Relaxed structures: TaWSe2Te2

In strained TaWSe2Te2, one Se atom in 8 (next to 3 Ta) was replaced by Br or Bi. All runs used one cell of 24 atoms, in which the atoms and the lattice normal to the strained plane relaxed.

TaWSe2Te2 (P3m1), under +2% of biaxial strain in the (0001) plane, relaxed in rev-vdW-DF2 (VASP):
{"group": "P3m1", "cell": {"a": 3.557, "c": 13.445}, "sites": [["Se", "1a", 0, 0, 0.6171], ["Se", "1b", "1/3", "2/3", 0.386], ["Ta", "1a", 0, 0, 0.2669], ["Te", "1a", 0, 0, 0.8706], ["Te", "1b", "1/3", "2/3", 0.1247], ["W", "1b", "1/3", "2/3", 0.7346]]}

Br substituting for Se (next to 3 Ta) in TaWSe2Te2 (P3m1), under +2% of biaxial strain in the (0001) plane, 1 in 8, relaxed in rev-vdW-DF2 (VASP):
{"group": "P3m1", "cell": {"a": 7.114, "c": 13.482}, "sites": [["Br", "1a", 0, 0, 0.3859], ["Se", "1c", "2/3", "1/3", 0.6184], ["Se", "3d", 0.167, 0.334, 0.6182], ["Se", "3d", 0.5031, 0.0063, 0.3868], ["Ta", "1c", "2/3", "1/3", 0.2625], ["Ta", "3d", 0.1808, 0.3616, 0.2651], ["Te", "1a", 0, 0, 0.1357], ["Te", "1c", "2/3", "1/3", 0.8709], ["Te", "3d", 0.0003, 0.5001, 0.1203], ["Te", "3d", 0.1663, 0.3326, 0.8712], ["W", "1a", 0, 0, 0.7351], ["W", "3d", 0.0003, 0.5002, 0.7356]]}

Bi substituting for Se (next to 3 Ta) in TaWSe2Te2 (P3m1), under +2% of biaxial strain in the (0001) plane, 1 in 8, relaxed in rev-vdW-DF2 (VASP):
{"group": "P3m1", "cell": {"a": 7.114, "c": 13.697}, "sites": [["Bi", "1a", 0, 0, 0.4169], ["Se", "1c", "2/3", "1/3", 0.6218], ["Se", "3d", 0.0016, 0.5008, 0.3766], ["Se", "3d", 0.1667, 0.3334, 0.623], ["Ta", "1c", "2/3", "1/3", 0.2627], ["Ta", "3d", 0.1607, 0.3215, 0.2592], ["Te", "1a", 0, 0, 0.1168], ["Te", "1c", "2/3", "1/3", 0.8719], ["Te", "3d", 0.0018, 0.5009, 0.1219], ["Te", "3d", 0.1669, 0.3338, 0.8717], ["W", "1a", 0, 0, 0.7385], ["W", "3d", 0.5005, 0.0009, 0.738]]}
